Relaxed structures: GaBN2

In GaBN2, every Ga atom was replaced by Sc or In. Each began in the structure of GaBN2, and the atoms and the lattice relaxed within its symmetry.

ScBN2 (Aem2), held on the lattice of GaBN2, relaxed in r2SCAN+rVV10 (VASP):
{"group": "Aem2", "cell": {"a": 5.811, "b": 6.116, "c": 4.792}, "sites": [["B", "4c", 0.1218, 0.25, 0.2274], ["N", "4c", 0.0236, 0.25, 0.4931], ["N", "4c", 0.3608, 0.25, 0.1925], ["Sc", "4c", 0.3082, 0.25, 0.7535]]}

ScBN2 (Aem2), held on the lattice of GaBN2, relaxed in rev-vdW-DF2 (VASP):
{"group": "Aem2", "cell": {"a": 5.828, "b": 6.211, "c": 4.817}, "sites": [["B", "4c", 0.1217, 0.25, 0.2274], ["N", "4c", 0.0252, 0.25, 0.4941], ["N", "4c", 0.3612, 0.25, 0.1902], ["Sc", "4c", 0.3091, 0.25, 0.7549]]}
